Trigonal SrAu2Te2 from first principles

The starting structure is a calculated one from the Alexandria database (agm002357950).

r2SCAN+D3(BJ): meta-GGA DFT (VASP), gave the structure
rev-vdW-DF2: plane-wave DFT (Quantum ESPRESSO), relaxed for itself
LDA: plane-wave DFT (VASP), relaxed for itself
optPBE-vdW: plane-wave DFT (VASP), relaxed for itself

Computing times, on virtual CPUs of a shared Intel Xeon server
Method | k-points | One run
r2SCAN+D3(BJ) (VASP) | 7×7×4 | not given
r2SCAN+D3(BJ) (GPAW) | 7×7×4 | 60 s on 6 CPUs
rev-vdW-DF2 (Quantum ESPRESSO) | 7×7×4 | not given
LDA (VASP) | 7×7×4 | not given
optPBE-vdW (VASP) | 7×7×4 | not given
r2SCAN+D4 (VASP) | 7×7×4 | not given
One run is the wall time to compute the 5-atom cell from scratch, at fixed geometry with those k-points, plus any analysis of its bands, orbitals and charges, which differs between methods.

optPBE-vdW is a nonlocal van der Waals functional whose exchange was fitted to molecular dimers.

The crystal is trigonal (P-3m1). Its primitive cell in extended XYZ format, in Å:
5
Lattice="4.666 0 0 -2.333 4.0409 0 0 0 7.7879" pbc="T T T"
Sr 0 0 0
Te 0 2.694 5.579
Te 2.333 1.347 2.208
Au 0 2.694 2.012
Au 2.333 1.347 5.776

Property | Method and value
Formation energy (eV/atom) | r2SCAN+D3(BJ) gives −0.753, rev-vdW-DF2 gives −0.634, LDA gives −0.649, optPBE-vdW gives −0.688
Volume per atom (Å³) | r2SCAN+D3(BJ) gives 29.37, rev-vdW-DF2 gives 29.82, LDA gives 27.68, optPBE-vdW gives 31.34
Bulk modulus (GPa) | rev-vdW-DF2 gives 38
Shear modulus (GPa) | rev-vdW-DF2 gives 15
Highest TO phonon at Γ (cm⁻¹) | rev-vdW-DF2 gives 129

It has no band gap in r2SCAN+D3(BJ). The hybrid HSE06+D3(BJ) in the program VASP has no result, as it failed a test of convergence.

At 0 K, rev-vdW-DF2 finds no imaginary vibration at the zone centre.